Relaxed structures: YPtCuGa2

In YPtCuGa2, one Pt atom in 6 was replaced by Al, Pd or Au. All runs used one cell of 30 atoms, in which the atoms and the lattice relaxed.

Al substituting for Pt in YPtCuGa2 (P4/nmm), 1 in 6, relaxed in r2SCAN:
{"group": "Cmm2", "cell": {"a": 5.87, "b": 17.789, "c": 10.222}, "sites": [["Al", "2a", 0, 0, 0.3407], ["Cu", "4c", 0.25, 0.25, 0.0017], ["Cu", "8f", 0.2449, 0.4088, 0.0002], ["Ga", "2a", 0, 0, 0.0996], ["Ga", "2b", 0, 0.5, 0.8893], ["Ga", "4c", 0.25, 0.25, 0.4999], ["Ga", "4e", 0, 0.1701, 0.8742], ["Ga", "4e", 0, 0.3299, 0.1303], ["Ga", "8f", 0.2466, 0.0785, 0.4994], ["Pt", "2b", 0, 0.5, 0.6484], ["Pt", "4e", 0, 0.1647, 0.6345], ["Pt", "4e", 0, 0.3365, 0.3688], ["Y", "2a", 0, 0, 0.7646], ["Y", "2b", 0, 0.5, 0.236], ["Y", "4e", 0, 0.1693, 0.2495], ["Y", "4e", 0, 0.334, 0.7528]]}

Al substituting for Pt in YPtCuGa2 (P4/nmm), 1 in 6, relaxed in PBEsol (doubtful: it relaxed to a cell whose proportions differ from the given one's by over 8%):
{"group": "Cmm2", "cell": {"a": 5.817, "b": 17.726, "c": 10.171}, "sites": [["Al", "2a", 0, 0, 0.3374], ["Cu", "4c", 0.25, 0.25, 0.0012], ["Cu", "8f", 0.2464, 0.4069, 0.0006], ["Ga", "2a", 0, 0, 0.0959], ["Ga", "2b", 0, 0.5, 0.8946], ["Ga", "4c", 0.25, 0.25, 0.4998], ["Ga", "4e", 0, 0.171, 0.8721], ["Ga", "4e", 0, 0.3289, 0.1314], ["Ga", "8f", 0.2476, 0.0773, 0.4995], ["Pt", "2b", 0, 0.5, 0.6533], ["Pt", "4e", 0, 0.1639, 0.6332], ["Pt", "4e", 0, 0.3372, 0.3691], ["Y", "2a", 0, 0, 0.765], ["Y", "2b", 0, 0.5, 0.2341], ["Y", "4e", 0, 0.1694, 0.2514], ["Y", "4e", 0, 0.3342, 0.7514]]}

Pd substituting for Pt in YPtCuGa2 (P4/nmm), 1 in 6, relaxed in r2SCAN:
{"group": "Cmm2", "cell": {"a": 5.791, "b": 17.855, "c": 10.277}, "sites": [["Cu", "4c", 0.25, 0.25, 0.9993], ["Cu", "8f", 0.2465, 0.0965, 0.0007], ["Ga", "2a", 0, 0, 0.0975], ["Ga", "2b", 0, 0.5, 0.9066], ["Ga", "4c", 0.25, 0.25, 0.4989], ["Ga", "4e", 0, 0.1733, 0.8654], ["Ga", "4e", 0, 0.3272, 0.1325], ["Ga", "8f", 0.2493, 0.4262, 0.5004], ["Pd", "2a", 0, 0, 0.3386], ["Pt", "2b", 0, 0.5, 0.666], ["Pt", "4e", 0, 0.1618, 0.6278], ["Pt", "4e", 0, 0.3392, 0.3702], ["Y", "2a", 0, 0, 0.7674], ["Y", "2b", 0, 0.5, 0.2307], ["Y", "4e", 0, 0.1669, 0.253], ["Y", "4e", 0, 0.3346, 0.7473]]}

Pd substituting for Pt in YPtCuGa2 (P4/nmm), 1 in 6, relaxed in PBEsol (doubtful: it relaxed to a cell whose proportions differ from the given one's by over 8%):
{"group": "Cmm2", "cell": {"a": 5.741, "b": 17.75, "c": 10.245}, "sites": [["Cu", "4c", 0.25, 0.25, 0.9995], ["Cu", "8f", 0.2466, 0.097, 0.0006], ["Ga", "2a", 0, 0, 0.0968], ["Ga", "2b", 0, 0.5, 0.9077], ["Ga", "4c", 0.25, 0.25, 0.4988], ["Ga", "4e", 0, 0.1738, 0.865], ["Ga", "4e", 0, 0.3268, 0.1331], ["Ga", "8f", 0.2497, 0.4264, 0.5002], ["Pd", "2a", 0, 0, 0.3373], ["Pt", "2b", 0, 0.5, 0.667], ["Pt", "4e", 0, 0.1616, 0.6283], ["Pt", "4e", 0, 0.3394, 0.3698], ["Y", "2a", 0, 0, 0.7683], ["Y", "2b", 0, 0.5, 0.2303], ["Y", "4e", 0, 0.1666, 0.2535], ["Y", "4e", 0, 0.3349, 0.7467]]}

Au substituting for Pt in YPtCuGa2 (P4/nmm), 1 in 6, relaxed in r2SCAN:
{"group": "Cmm2", "cell": {"a": 5.811, "b": 17.918, "c": 10.265}, "sites": [["Au", "2a", 0, 0, 0.3358], ["Cu", "4c", 0.25, 0.25, 0.9999], ["Cu", "8f", 0.2496, 0.0965, 0.9999], ["Ga", "2a", 0, 0, 0.0904], ["Ga", "2b", 0, 0.5, 0.9044], ["Ga", "4c", 0.25, 0.25, 0.4995], ["Ga", "4e", 0, 0.173, 0.8666], ["Ga", "4e", 0, 0.3275, 0.1325], ["Ga", "8f", 0.2458, 0.4244, 0.5032], ["Pt", "2b", 0, 0.5, 0.6642], ["Pt", "4e", 0, 0.1624, 0.6286], ["Pt", "4e", 0, 0.3383, 0.3701], ["Y", "2a", 0, 0, 0.7662], ["Y", "2b", 0, 0.5, 0.2299], ["Y", "4e", 0, 0.1686, 0.2522], ["Y", "4e", 0, 0.334, 0.749]]}

Au substituting for Pt in YPtCuGa2 (P4/nmm), 1 in 6, relaxed in PBEsol (doubtful: it relaxed to a cell whose proportions differ from the given one's by over 8%):
{"group": "Cmm2", "cell": {"a": 5.761, "b": 17.845, "c": 10.215}, "sites": [["Au", "2a", 0, 0, 0.3328], ["Cu", "4c", 0.25, 0.25, 0.0001], ["Cu", "8f", 0.2494, 0.0976, 0.9998], ["Ga", "2a", 0, 0, 0.0877], ["Ga", "2b", 0, 0.5, 0.9076], ["Ga", "4c", 0.25, 0.25, 0.4996], ["Ga", "4e", 0, 0.1739, 0.8656], ["Ga", "4e", 0, 0.3269, 0.1335], ["Ga", "8f", 0.2463, 0.4254, 0.5029], ["Pt", "2b", 0, 0.5, 0.6671], ["Pt", "4e", 0, 0.1619, 0.6282], ["Pt", "4e", 0, 0.3388, 0.3707], ["Y", "2a", 0, 0, 0.7671], ["Y", "2b", 0, 0.5, 0.2293], ["Y", "4e", 0, 0.1686, 0.2534], ["Y", "4e", 0, 0.3343, 0.7477]]}
